Computed properties of Li2Pd3O4 (Immm)

Li2Pd3O4 was modelled from Na2Pd3O4 (Immm) by replacing Na by Li.

Method
Our DFT code relaxed the cell in HSE06, with our DFT code's soft PAW datasets, plane waves to 420 eV, Gaussian smearing of 0.02 eV, and energies, forces and stresses corrected to twice the k-points along each axis by r2SCAN's change. A copy was also relaxed with r2SCAN (our DFT code) and the machine-learned potential MACE-MPA-0.

Computing times, on virtual CPUs of a shared AMD EPYC server
Method | k-points | One run
HSE06 (our DFT code) | 5×5×5 | 42 s on 2 CPUs
r2SCAN (our DFT code) | 8×8×8 | 71 s on 1 CPU
r2SCAN+rVV10 (our DFT code) | 8×8×8 | 34 s on 1 CPU
MS1 (VASP) | 8×8×8 | not given
HISS (our DFT code) | 5×5×5 | 47 s on 2 CPUs
MACE-MPA-0 | n/a | under 1 s on 1 CPU
One run is the wall time to compute the 9-atom cell from scratch, at fixed geometry with those k-points, plus any analysis of its bands, orbitals and charges, which differs between methods. Semilocal runs correct the energies, forces and stresses of HSE06 (our DFT code) and HISS (our DFT code) for a coarse k-mesh, and a single run's time leaves them out.

The HSE06 k-mesh is coarse, which can put its gap about 0.05 eV off.

Structure
The crystal is orthorhombic (Immm). Its primitive cell in extended XYZ format, in Å:
9
Lattice="0 -2.9412 0 0 0 5.3656 -6.3455 1.4706 -2.6828" pbc="T T T"
O -1.559 -1.471 4.061
O -4.787 0 -1.378
O -1.559 -1.471 1.305
O -4.787 0 1.378
Li -4.023 -1.471 2.683
Li -2.322 0 0
Pd 0 -1.471 0
Pd -1.486 0 2.683
Pd -4.86 -1.471 0

Li has 4 O at 2.11 Å; Pd has 4 O at 2.02 to 2.03 Å.

Properties
Band gap (eV): HSE06 gives 1.85, r2SCAN gives 0.58
Formation energy (eV/atom): HSE06 gives −1.011, r2SCAN gives −1.052, MACE-MPA-0 gives −1.014
Volume per atom (Å³): HSE06 gives 11.13, r2SCAN gives 11.09, MACE-MPA-0 gives 11.50
Harmonic-mean hole mass (m_e): r2SCAN gives 0.65

In HSE06 the gap is indirect. The hybrid HISS in our DFT code disagrees on the band gap, giving 2.83 eV.

Stability
At 0 K, HSE06 finds no imaginary vibration at the zone centre, though PBEsol in our DFT code finds it unstable against strain.